Relaxed structures: PdIn

Biaxial strain was applied to PdIn in the (001) plane. Positive strain is tensile. The atoms and the rest of the lattice relaxed, so that the only stress is the imposed one.

PdIn (Pm-3m), +1% biaxial strain in the (001) plane, relaxed in PBE (VASP):
{"group": "P4/mmm", "cell": {"a": 3.339, "c": 3.258}, "sites": [["In", "1a", 0, 0, 0], ["Pd", "1d", 0.5, 0.5, 0.5]]}

PdIn (Pm-3m), +2% biaxial strain in the (001) plane, relaxed in PBE (VASP):
{"group": "P4/mmm", "cell": {"a": 3.372, "c": 3.217}, "sites": [["In", "1a", 0, 0, 0], ["Pd", "1d", 0.5, 0.5, 0.5]]}

PdIn (Pm-3m), +3% biaxial strain in the (001) plane, relaxed in PBE (VASP):
{"group": "P4/mmm", "cell": {"a": 3.405, "c": 3.17}, "sites": [["In", "1a", 0, 0, 0], ["Pd", "1d", 0.5, 0.5, 0.5]]}

PdIn (Pm-3m), +3% biaxial strain in the (001) plane, other dimensions held, relaxed in PBE (VASP):
{"group": "P4/mmm", "cell": {"a": 3.405, "c": 3.306}, "sites": [["In", "1a", 0, 0, 0], ["Pd", "1d", 0.5, 0.5, 0.5]]}
